Crystal record: YPdGe2 (Cmcm)

The starting structure is a calculated one from the Open Quantum Materials Database.

r2SCAN: meta-GGA DFT (our DFT code), gave the structure
PBEsol: plane-wave DFT (our DFT code), relaxed for itself
SevenNet-l3i5: machine-learned potential, relaxed for itself

Computing times, on virtual CPUs of a shared AMD EPYC server
Method | k-points | One run
r2SCAN (our DFT code) | 9×9×9 | 2.3 min on 1 CPU
r2SCAN (VASP) | 9×9×9 | not given
PBEsol (our DFT code) | 9×9×9 | 89 s on 1 CPU
mBEEF (VASP) | 9×9×9 | not given
r2SCAN (our DFT code, second run) | 9×9×9 | 1.9 min on 1 CPU
HSE06 (our DFT code) | 9×9×9 | 68 s on 16 CPUs
SevenNet-l3i5 | n/a | under 1 s on 1 CPU
One run is the wall time to compute the 8-atom cell from scratch, at fixed geometry with those k-points, plus any analysis of its bands, orbitals and charges, which differs between methods.

The density of states is a broadened average over interpolated bands, and can be 20% or more from the value at the Fermi level itself.

The crystal is orthorhombic (Cmcm). Its primitive cell in fractional coordinates:
a, b, c = 4.027, 4.264, 9.249 Å; α, β, γ = 90°, 77.43°, 90°
Ge 0.4652 0.75 0.0695
Ge 0.5348 0.25 0.9305
Ge 0.7459 0.75 0.5083
Ge 0.2541 0.25 0.4917
Y 0.1014 0.75 0.7971
Y 0.8986 0.25 0.2029
Pd 0.3315 0.75 0.3371
Pd 0.6685 0.25 0.6629

At 0 K, PBEsol finds no imaginary vibration at the zone centre, though SevenNet-l3i5 finds a vibration that is very soft or unstable.

Property | r2SCAN | PBEsol | SevenNet-l3i5
Formation energy (eV/atom) | −0.770 | −0.794 | −0.742
Volume per atom (Å³) | 19.38 | 18.94 | 19.93
Bulk modulus (GPa) | n/a | 104 | n/a
Density of states at E_F (states/eV per atom) | 0.30 | 0.32 | n/a
Highest phonon at Γ (cm⁻¹) | n/a | 265 | 244

It has no band gap in r2SCAN. It has none in HSE06 either.